Relaxed structures: TiAl2

Biaxial strain was applied to TiAl2 in the (100) plane. Positive strain is tensile. The atoms and the rest of the lattice relaxed, so that the only stress is the imposed one.

TiAl2 (Cmmm), relaxed in MS-B86bl (VASP):
{"group": "Cmmm", "cell": {"a": 3.937, "b": 12.138, "c": 4.016}, "sites": [["Al", "2a", 0, 0, 0], ["Al", "2c", 0, 0.5, 0.5], ["Al", "4j", 0, 0.1727, 0.5], ["Ti", "4i", 0, 0.343, 0]]}

TiAl2 (Cmmm), relaxed in HSE03 (our DFT code):
{"group": "Cmmm", "cell": {"a": 3.91, "b": 12.049, "c": 4.003}, "sites": [["Al", "2a", 0, 0, 0], ["Al", "2c", 0, 0.5, 0.5], ["Al", "4j", 0, 0.1731, 0.5], ["Ti", "4i", 0, 0.3432, 0]]}

TiAl2 (Cmmm), relaxed in rev-vdW-DF2 (CP2K):
{"group": "Cmmm", "cell": {"a": 3.928, "b": 12.14, "c": 4.0}, "sites": [["Al", "2a", 0, 0, 0], ["Al", "2c", 0, 0.5, 0.5], ["Al", "4j", 0, 0.1731, 0.5], ["Ti", "4i", 0, 0.3439, 0]]}

TiAl2 (Cmmm), -1% biaxial strain in the (100) plane, relaxed in r2SCAN (our DFT code):
{"group": "Cmmm", "cell": {"a": 3.939, "b": 11.955, "c": 3.95}, "sites": [["Al", "2a", 0, 0, 0], ["Al", "2c", 0, 0.5, 0.5], ["Al", "4j", 0, 0.1724, 0.5], ["Ti", "4i", 0, 0.3436, 0]]}

TiAl2 (Cmmm), -1% biaxial strain in the (100) plane, relaxed in PBEsol (our DFT code):
{"group": "Cmmm", "cell": {"a": 3.927, "b": 11.936, "c": 3.93}, "sites": [["Al", "2a", 0, 0, 0], ["Al", "2c", 0, 0.5, 0.5], ["Al", "4j", 0, 0.1728, 0.5], ["Ti", "4i", 0, 0.3438, 0]]}

TiAl2 (Cmmm), -1% biaxial strain in the (100) plane, relaxed in AM05 (VASP):
{"group": "Cmmm", "cell": {"a": 3.927, "b": 11.934, "c": 3.929}, "sites": [["Al", "2a", 0, 0, 0], ["Al", "2c", 0, 0.5, 0.5], ["Al", "4j", 0, 0.1725, 0.5], ["Ti", "4i", 0, 0.3437, 0]]}

TiAl2 (Cmmm), -1% biaxial strain in the (100) plane, relaxed in r2SCAN+D3(BJ)-ATM (our DFT code):
{"group": "Cmmm", "cell": {"a": 3.921, "b": 11.905, "c": 3.934}, "sites": [["Al", "2a", 0, 0, 0], ["Al", "2c", 0, 0.5, 0.5], ["Al", "4j", 0, 0.1722, 0.5], ["Ti", "4i", 0, 0.3435, 0]]}

TiAl2 (Cmmm), -1% biaxial strain in the (100) plane, relaxed in MS-B86bl (VASP):
{"group": "Cmmm", "cell": {"a": 3.961, "b": 12.017, "c": 3.976}, "sites": [["Al", "2a", 0, 0, 0], ["Al", "2c", 0, 0.5, 0.5], ["Al", "4j", 0, 0.1726, 0.5], ["Ti", "4i", 0, 0.3431, 0]]}

TiAl2 (Cmmm), -1% biaxial strain in the (100) plane, relaxed in HSE06 (our DFT code):
{"group": "Cmmm", "cell": {"a": 3.93, "b": 11.921, "c": 3.961}, "sites": [["Al", "2a", 0, 0, 0], ["Al", "2c", 0, 0.5, 0.5], ["Al", "4j", 0, 0.1731, 0.5], ["Ti", "4i", 0, 0.3433, 0]]}

TiAl2 (Cmmm), -1% biaxial strain in the (100) plane, relaxed in HSE03 (our DFT code):
{"group": "Cmmm", "cell": {"a": 3.934, "b": 11.929, "c": 3.963}, "sites": [["Al", "2a", 0, 0, 0], ["Al", "2c", 0, 0.5, 0.5], ["Al", "4j", 0, 0.173, 0.5], ["Ti", "4i", 0, 0.3433, 0]]}

TiAl2 (Cmmm), -2% biaxial strain in the (100) plane, relaxed in r2SCAN (our DFT code):
{"group": "Cmmm", "cell": {"a": 3.963, "b": 11.834, "c": 3.911}, "sites": [["Al", "2a", 0, 0, 0], ["Al", "2c", 0, 0.5, 0.5], ["Al", "4j", 0, 0.1723, 0.5], ["Ti", "4i", 0, 0.3436, 0]]}

TiAl2 (Cmmm), -2% biaxial strain in the (100) plane, relaxed in PBEsol (our DFT code):
{"group": "Cmmm", "cell": {"a": 3.953, "b": 11.815, "c": 3.891}, "sites": [["Al", "2a", 0, 0, 0], ["Al", "2c", 0, 0.5, 0.5], ["Al", "4j", 0, 0.1727, 0.5], ["Ti", "4i", 0, 0.3438, 0]]}

TiAl2 (Cmmm), -2% biaxial strain in the (100) plane, relaxed in AM05 (VASP):
{"group": "Cmmm", "cell": {"a": 3.953, "b": 11.813, "c": 3.889}, "sites": [["Al", "2a", 0, 0, 0], ["Al", "2c", 0, 0.5, 0.5], ["Al", "4j", 0, 0.1724, 0.5], ["Ti", "4i", 0, 0.3437, 0]]}

TiAl2 (Cmmm), -2% biaxial strain in the (100) plane, relaxed in r2SCAN+D3(BJ)-ATM (our DFT code):
{"group": "Cmmm", "cell": {"a": 3.946, "b": 11.785, "c": 3.894}, "sites": [["Al", "2a", 0, 0, 0], ["Al", "2c", 0, 0.5, 0.5], ["Al", "4j", 0, 0.1721, 0.5], ["Ti", "4i", 0, 0.3435, 0]]}

TiAl2 (Cmmm), -2% biaxial strain in the (100) plane, relaxed in MS-B86bl (VASP):
{"group": "Cmmm", "cell": {"a": 3.985, "b": 11.896, "c": 3.936}, "sites": [["Al", "2a", 0, 0, 0], ["Al", "2c", 0, 0.5, 0.5], ["Al", "4j", 0, 0.1725, 0.5], ["Ti", "4i", 0, 0.343, 0]]}

TiAl2 (Cmmm), -2% biaxial strain in the (100) plane, relaxed in HSE06 (our DFT code):
{"group": "Cmmm", "cell": {"a": 3.953, "b": 11.801, "c": 3.921}, "sites": [["Al", "2a", 0, 0, 0], ["Al", "2c", 0, 0.5, 0.5], ["Al", "4j", 0, 0.1729, 0.5], ["Ti", "4i", 0, 0.3433, 0]]}

TiAl2 (Cmmm), -2% biaxial strain in the (100) plane, relaxed in HSE03 (our DFT code):
{"group": "Cmmm", "cell": {"a": 3.958, "b": 11.809, "c": 3.923}, "sites": [["Al", "2a", 0, 0, 0], ["Al", "2c", 0, 0.5, 0.5], ["Al", "4j", 0, 0.1729, 0.5], ["Ti", "4i", 0, 0.3433, 0]]}

TiAl2 (Cmmm), -3% biaxial strain in the (100) plane, relaxed in r2SCAN (our DFT code):
{"group": "Cmmm", "cell": {"a": 3.988, "b": 11.713, "c": 3.871}, "sites": [["Al", "2a", 0, 0, 0], ["Al", "2c", 0, 0.5, 0.5], ["Al", "4j", 0, 0.1722, 0.5], ["Ti", "4i", 0, 0.3436, 0]]}

TiAl2 (Cmmm), -3% biaxial strain in the (100) plane, relaxed in PBEsol (our DFT code):
{"group": "Cmmm", "cell": {"a": 3.978, "b": 11.695, "c": 3.851}, "sites": [["Al", "2a", 0, 0, 0], ["Al", "2c", 0, 0.5, 0.5], ["Al", "4j", 0, 0.1726, 0.5], ["Ti", "4i", 0, 0.3438, 0]]}

TiAl2 (Cmmm), -3% biaxial strain in the (100) plane, relaxed in AM05 (VASP):
{"group": "Cmmm", "cell": {"a": 3.978, "b": 11.693, "c": 3.85}, "sites": [["Al", "2a", 0, 0, 0], ["Al", "2c", 0, 0.5, 0.5], ["Al", "4j", 0, 0.1724, 0.5], ["Ti", "4i", 0, 0.3436, 0]]}

TiAl2 (Cmmm), -3% biaxial strain in the (100) plane, relaxed in r2SCAN+D3(BJ)-ATM (our DFT code):
{"group": "Cmmm", "cell": {"a": 3.971, "b": 11.664, "c": 3.854}, "sites": [["Al", "2a", 0, 0, 0], ["Al", "2c", 0, 0.5, 0.5], ["Al", "4j", 0, 0.1721, 0.5], ["Ti", "4i", 0, 0.3435, 0]]}

TiAl2 (Cmmm), -3% biaxial strain in the (100) plane, relaxed in MS-B86bl (VASP):
{"group": "Cmmm", "cell": {"a": 4.011, "b": 11.775, "c": 3.896}, "sites": [["Al", "2a", 0, 0, 0], ["Al", "2c", 0, 0.5, 0.5], ["Al", "4j", 0, 0.1723, 0.5], ["Ti", "4i", 0, 0.3428, 0]]}

TiAl2 (Cmmm), -3% biaxial strain in the (100) plane, relaxed in HSE06 (our DFT code):
{"group": "Cmmm", "cell": {"a": 3.976, "b": 11.68, "c": 3.881}, "sites": [["Al", "2a", 0, 0, 0], ["Al", "2c", 0, 0.5, 0.5], ["Al", "4j", 0, 0.1729, 0.5], ["Ti", "4i", 0, 0.3433, 0]]}

TiAl2 (Cmmm), -3% biaxial strain in the (100) plane, relaxed in HSE03 (our DFT code):
{"group": "Cmmm", "cell": {"a": 3.98, "b": 11.688, "c": 3.883}, "sites": [["Al", "2a", 0, 0, 0], ["Al", "2c", 0, 0.5, 0.5], ["Al", "4j", 0, 0.1728, 0.5], ["Ti", "4i", 0, 0.3432, 0]]}

TiAl2 (Cmmm), -3% biaxial strain in the (100) plane, relaxed in rev-vdW-DF2 (CP2K):
{"group": "Cmmm", "cell": {"a": 4.002, "b": 11.775, "c": 3.88}, "sites": [["Al", "2a", 0, 0, 0], ["Al", "2c", 0, 0.5, 0.5], ["Al", "4j", 0, 0.1728, 0.5], ["Ti", "4i", 0, 0.3438, 0]]}

TiAl2 (Cmmm), -3% biaxial strain in the (100) plane, other dimensions held, relaxed in r2SCAN (our DFT code):
{"group": "Cmmm", "cell": {"a": 3.914, "b": 11.713, "c": 3.871}, "sites": [["Al", "2a", 0, 0, 0], ["Al", "2c", 0, 0.5, 0.5], ["Al", "4j", 0, 0.1719, 0.5], ["Ti", "4i", 0, 0.3434, 0]]}

TiAl2 (Cmmm), -3% biaxial strain in the (100) plane, other dimensions held, relaxed in PBEsol (our DFT code):
{"group": "Cmmm", "cell": {"a": 3.902, "b": 11.695, "c": 3.851}, "sites": [["Al", "2a", 0, 0, 0], ["Al", "2c", 0, 0.5, 0.5], ["Al", "4j", 0, 0.1723, 0.5], ["Ti", "4i", 0, 0.3436, 0]]}

TiAl2 (Cmmm), -3% biaxial strain in the (100) plane, other dimensions held, relaxed in AM05 (VASP):
{"group": "Cmmm", "cell": {"a": 3.902, "b": 11.693, "c": 3.85}, "sites": [["Al", "2a", 0, 0, 0], ["Al", "2c", 0, 0.5, 0.5], ["Al", "4j", 0, 0.1721, 0.5], ["Ti", "4i", 0, 0.3434, 0]]}

TiAl2 (Cmmm), -3% biaxial strain in the (100) plane, other dimensions held, relaxed in r2SCAN+D3(BJ)-ATM (our DFT code):
{"group": "Cmmm", "cell": {"a": 3.897, "b": 11.664, "c": 3.854}, "sites": [["Al", "2a", 0, 0, 0], ["Al", "2c", 0, 0.5, 0.5], ["Al", "4j", 0, 0.1718, 0.5], ["Ti", "4i", 0, 0.3433, 0]]}

TiAl2 (Cmmm), -3% biaxial strain in the (100) plane, other dimensions held, relaxed in MS-B86bl (VASP):
{"group": "Cmmm", "cell": {"a": 3.937, "b": 11.775, "c": 3.896}, "sites": [["Al", "2a", 0, 0, 0], ["Al", "2c", 0, 0.5, 0.5], ["Al", "4j", 0, 0.172, 0.5], ["Ti", "4i", 0, 0.3425, 0]]}

TiAl2 (Cmmm), -3% biaxial strain in the (100) plane, other dimensions held, relaxed in HSE06 (our DFT code):
{"group": "Cmmm", "cell": {"a": 3.906, "b": 11.68, "c": 3.881}, "sites": [["Al", "2a", 0, 0, 0], ["Al", "2c", 0, 0.5, 0.5], ["Al", "4j", 0, 0.1726, 0.5], ["Ti", "4i", 0, 0.3431, 0]]}

TiAl2 (Cmmm), -3% biaxial strain in the (100) plane, other dimensions held, relaxed in HSE03 (our DFT code):
{"group": "Cmmm", "cell": {"a": 3.91, "b": 11.688, "c": 3.883}, "sites": [["Al", "2a", 0, 0, 0], ["Al", "2c", 0, 0.5, 0.5], ["Al", "4j", 0, 0.1725, 0.5], ["Ti", "4i", 0, 0.3431, 0]]}
